Relaxed structures: YAgOS

In YAgOS, every Ag atom was replaced by Na, Cu or Au. Each began in the structure of YAgOS, and the atoms and the lattice relaxed within its symmetry.

YAgOS (R-3m), relaxed in r2SCAN (our DFT code):
{"group": "R-3m", "cell": {"a": 3.906, "c": 31.578}, "sites": [["Ag", "6c", 0, 0, 0.1931], ["O", "6c", 0, 0, 0.3067], ["S", "6c", 0, 0, 0.1013], ["Y", "6c", 0, 0, 0.3775]]}

YAgOS (R-3m), relaxed in GAM (VASP):
{"group": "R-3m", "cell": {"a": 3.968, "c": 32.44}, "sites": [["Ag", "6c", 0, 0, 0.195], ["O", "6c", 0, 0, 0.3074], ["S", "6c", 0, 0, 0.099], ["Y", "6c", 0, 0, 0.3764]]}

YAgOS (R-3m), relaxed in r2SCAN50 (our DFT code):
{"group": "R-3m", "cell": {"a": 3.899, "c": 31.354}, "sites": [["Ag", "6c", 0, 0, 0.1938], ["O", "6c", 0, 0, 0.3068], ["S", "6c", 0, 0, 0.1014], ["Y", "6c", 0, 0, 0.3773]]}

YNaOS (R-3m), relaxed in PBEsol (our DFT code):
{"group": "R-3m", "cell": {"a": 3.945, "c": 31.512}, "sites": [["Na", "6c", 0, 0, 0.1965], ["O", "6c", 0, 0, 0.3067], ["S", "6c", 0, 0, 0.0998], ["Y", "6c", 0, 0, 0.3766]]}

YNaOS (R-3m), relaxed in GAM (VASP):
{"group": "R-3m", "cell": {"a": 4.029, "c": 31.817}, "sites": [["Na", "6c", 0, 0, 0.1973], ["O", "6c", 0, 0, 0.3071], ["S", "6c", 0, 0, 0.1005], ["Y", "6c", 0, 0, 0.3766]]}

YNaOS (R-3m), relaxed in HSE06 (our DFT code):
{"group": "R-3m", "cell": {"a": 3.969, "c": 31.622}, "sites": [["Na", "6c", 0, 0, 0.1965], ["O", "6c", 0, 0, 0.3069], ["S", "6c", 0, 0, 0.1004], ["Y", "6c", 0, 0, 0.3766]]}

YCuOS (R-3m), relaxed in PBEsol (our DFT code):
{"group": "R-3m", "cell": {"a": 3.765, "c": 29.234}, "sites": [["Cu", "6c", 0, 0, 0.1931], ["O", "6c", 0, 0, 0.3046], ["S", "6c", 0, 0, 0.1123], ["Y", "6c", 0, 0, 0.382]]}

YCuOS (R-3m), relaxed in GAM (VASP):
{"group": "R-3m", "cell": {"a": 3.857, "c": 30.016}, "sites": [["Cu", "6c", 0, 0, 0.1911], ["O", "6c", 0, 0, 0.3048], ["S", "6c", 0, 0, 0.1104], ["Y", "6c", 0, 0, 0.3811]]}

YCuOS (R-3m), relaxed in r2SCAN50 (our DFT code):
{"group": "R-3m", "cell": {"a": 3.8, "c": 29.538}, "sites": [["Cu", "6c", 0, 0, 0.193], ["O", "6c", 0, 0, 0.3049], ["S", "6c", 0, 0, 0.1107], ["Y", "6c", 0, 0, 0.381]]}

YCuOS (R-3m), relaxed in HSE06 (our DFT code):
{"group": "R-3m", "cell": {"a": 3.806, "c": 29.579}, "sites": [["Cu", "6c", 0, 0, 0.193], ["O", "6c", 0, 0, 0.3048], ["S", "6c", 0, 0, 0.1112], ["Y", "6c", 0, 0, 0.3813]]}

YAuOS (R-3m), unstable to distortion according to a learned potential, relaxed in PBEsol (our DFT code):
{"group": "R-3m", "cell": {"a": 3.815, "c": 32.154}, "sites": [["Au", "6c", 0, 0, 0.1937], ["O", "6c", 0, 0, 0.307], ["S", "6c", 0, 0, 0.0993], ["Y", "6c", 0, 0, 0.377]]}

YAuOS (R-3m), unstable to distortion according to a learned potential, relaxed in GAM (VASP):
{"group": "R-3m", "cell": {"a": 3.916, "c": 33.325}, "sites": [["Au", "6c", 0, 0, 0.1943], ["O", "6c", 0, 0, 0.3078], ["S", "6c", 0, 0, 0.0969], ["Y", "6c", 0, 0, 0.3758]]}

YAuOS (R-3m), unstable to distortion according to a learned potential, relaxed in HSE06 (our DFT code):
{"group": "R-3m", "cell": {"a": 3.871, "c": 32.087}, "sites": [["Au", "6c", 0, 0, 0.1941], ["O", "6c", 0, 0, 0.3071], ["S", "6c", 0, 0, 0.0997], ["Y", "6c", 0, 0, 0.3769]]}

YNaOS (R-3m), held on the lattice of YAgOS, relaxed in r2SCAN (our DFT code):
{"group": "R-3m", "cell": {"a": 3.907, "c": 31.575}, "sites": [["Na", "6c", 0, 0, 0.1949], ["O", "6c", 0, 0, 0.3066], ["S", "6c", 0, 0, 0.1013], ["Y", "6c", 0, 0, 0.3773]]}

YNaOS (R-3m), held on the lattice of YAgOS, relaxed in PBEsol (our DFT code):
{"group": "R-3m", "cell": {"a": 3.878, "c": 30.976}, "sites": [["Na", "6c", 0, 0, 0.1946], ["O", "6c", 0, 0, 0.3062], ["S", "6c", 0, 0, 0.1011], ["Y", "6c", 0, 0, 0.3775]]}

YNaOS (R-3m), held on the lattice of YAgOS, relaxed in GAM (VASP):
{"group": "R-3m", "cell": {"a": 3.968, "c": 32.439}, "sites": [["Na", "6c", 0, 0, 0.1974], ["O", "6c", 0, 0, 0.3073], ["S", "6c", 0, 0, 0.1], ["Y", "6c", 0, 0, 0.3765]]}

YNaOS (R-3m), held on the lattice of YAgOS, relaxed in HSE06 (our DFT code):
{"group": "R-3m", "cell": {"a": 3.912, "c": 31.462}, "sites": [["Na", "6c", 0, 0, 0.1952], ["O", "6c", 0, 0, 0.3066], ["S", "6c", 0, 0, 0.1011], ["Y", "6c", 0, 0, 0.3771]]}
